Relaxed structures: TaNb2MoS8

One point defect at a time was put into TaNb2MoS8: S vacancy (site 2 of 4); Mo-on-Nb antisite (site 2 of 2); Nb interstitial. The perfect cell has 24 atoms. Its lattice was held, and the atoms relaxed.

A neutral S vacancy (site 2 of 4) in TaNb2MoS8 (Pmm2), 24-atom cell, relaxed in r2SCAN+D3(BJ):
23
Lattice="6.5853 0 0 -3.2926 0 -5.7118 0 12.218 0" pbc="T T T"
Mo 0 0.011 -4.761
Mo 3.293 0.011 -4.758
S 3.293 4.527 -4.793
S 0 7.28 -4.77
S 3.293 7.745 -4.763
S -1.645 1.526 -3.82
S 1.645 1.526 -3.82
S -1.644 10.712 -3.821
S 1.644 10.712 -3.821
Nb -1.8 6.134 -3.728
Nb 1.8 6.134 -3.728
Ta 1.649 0.011 -1.879
Ta 4.936 0.011 -1.879
S 1.627 4.53 -1.903
S 4.959 4.53 -1.903
S 1.651 7.744 -1.919
S 4.935 7.744 -1.919
Nb 3.293 6.136 -1.14
Nb 0 6.144 -0.962
S 0 1.548 -0.924
S 3.293 1.551 -0.924
S 0 10.691 -0.924
S 3.293 10.687 -0.923

A neutral S vacancy (site 2 of 4) in TaNb2MoS8 (Pmm2), 24-atom cell, relaxed in rVV10:
23
Lattice="6.6689 0 0 -3.3344 0 -5.7822 0 12.3016 0" pbc="T T T"
S 3.334 4.545 -4.856
Mo 0 0.013 -4.815
Mo 3.334 0.011 -4.812
S 0 7.319 -4.83
S 3.334 7.813 -4.824
S -1.666 1.553 -3.864
S 1.666 1.553 -3.864
S -1.665 10.77 -3.865
S 1.665 10.77 -3.865
Nb -1.827 6.175 -3.774
Nb 1.827 6.175 -3.774
Ta 1.669 0.011 -1.905
Ta 4.999 0.011 -1.905
S 1.645 4.548 -1.927
S 5.024 4.548 -1.927
S 1.671 7.811 -1.943
S 4.998 7.811 -1.943
Nb 3.334 6.177 -1.159
Nb 0 6.19 -0.975
S 0 1.571 -0.935
S 3.334 1.575 -0.934
S 3.334 10.749 -0.933
S 0 10.752 -0.934

A neutral Mo-on-Nb antisite (site 2 of 2) in TaNb2MoS8 (Pmm2), 24-atom cell, relaxed in r2SCAN+D3(BJ):
{"group": "Amm2", "cell": {"a": 12.218, "b": 6.585, "c": 11.424}, "sites": [["Mo", "2a", 0, 0, 0.4175], ["Mo", "2a", 0, 0, 0.9178], ["Mo", "2b", 0.5, 0, 0.084], ["Nb", "2b", 0.5, 0, 0.5796], ["Nb", "4e", 0.5, 0.2436, 0.3347], ["S", "4c", 0.126, 0, 0.5819], ["S", "4c", 0.1264, 0, 0.0818], ["S", "4c", 0.3696, 0, 0.4165], ["S", "4c", 0.3748, 0, 0.9187], ["S", "8f", 0.124, 0.2498, 0.8354], ["S", "8f", 0.3744, 0.2476, 0.1657], ["Ta", "4d", 0, 0.2496, 0.1649]]}

A neutral Mo-on-Nb antisite (site 2 of 2) in TaNb2MoS8 (Pmm2), 24-atom cell, relaxed in rVV10:
{"group": "Amm2", "cell": {"a": 12.302, "b": 6.669, "c": 11.564}, "sites": [["Mo", "2a", 0, 0, 0.4171], ["Mo", "2a", 0, 0, 0.9172], ["Mo", "2b", 0.5, 0, 0.0837], ["Nb", "2b", 0.5, 0, 0.5811], ["Nb", "4e", 0.5, 0.2462, 0.3343], ["S", "4c", 0.1272, 0, 0.5817], ["S", "4c", 0.1273, 0, 0.0817], ["S", "4c", 0.3698, 0, 0.4167], ["S", "4c", 0.3732, 0, 0.9188], ["S", "8f", 0.1254, 0.2499, 0.8351], ["S", "8f", 0.3731, 0.2471, 0.1658], ["Ta", "4d", 0, 0.2499, 0.1653]]}

A neutral Nb interstitial in TaNb2MoS8 (Pmm2), 24-atom cell, relaxed in r2SCAN+D3(BJ):
25
Lattice="6.5853 0 0 -3.2926 0 -5.7118 0 12.218 0" pbc="T T T"
Nb 1.58 8.765 -5.684
S -0.04 4.511 -4.741
S 3.201 4.511 -4.741
S -0.179 7.661 -4.659
S 3.34 7.661 -4.659
Mo -0.08 12.15 -4.707
Mo 3.241 12.15 -4.707
S 1.58 1.44 -3.771
S -1.712 1.478 -3.786
Nb -1.712 6.005 -3.773
Nb 1.58 6.121 -3.757
S -1.712 10.634 -3.774
S 1.58 10.593 -3.82
S 4.873 7.663 -2.006
S 1.58 4.557 -1.868
S 1.58 7.689 -1.871
Ta 1.58 12.132 -1.874
Ta 4.873 12.17 -1.883
S 4.873 4.513 -1.837
S -0.046 1.457 -0.901
S 3.206 1.457 -0.901
Nb -0.054 6.126 -0.923
Nb 3.215 6.126 -0.923
S -0.091 10.583 -0.869
S 3.252 10.583 -0.869

A neutral Nb interstitial in TaNb2MoS8 (Pmm2), 24-atom cell, relaxed in rVV10:
25
Lattice="6.6689 0 0 -3.3344 0 -5.7822 0 12.3016 0" pbc="T T T"
Nb 1.601 8.816 -5.754
S -0.04 4.512 -4.8
S 3.241 4.512 -4.8
Mo -0.082 12.251 -4.764
Mo 3.283 12.251 -4.764
S -0.186 7.709 -4.713
S 3.387 7.709 -4.713
S 1.601 10.669 -3.865
S -1.734 1.519 -3.832
S 1.601 1.48 -3.817
Nb -1.734 6.019 -3.82
Nb 1.601 6.149 -3.802
S -1.734 10.709 -3.82
S 4.935 7.712 -2.036
S 4.935 4.514 -1.859
S 1.601 4.561 -1.891
S 1.601 7.742 -1.895
Ta 1.601 12.235 -1.896
Ta 4.935 12.271 -1.907
S -0.047 1.497 -0.912
S 3.248 1.497 -0.912
Nb -0.054 6.154 -0.936
Nb 3.255 6.154 -0.936
S -0.092 10.659 -0.881
S 3.293 10.659 -0.881
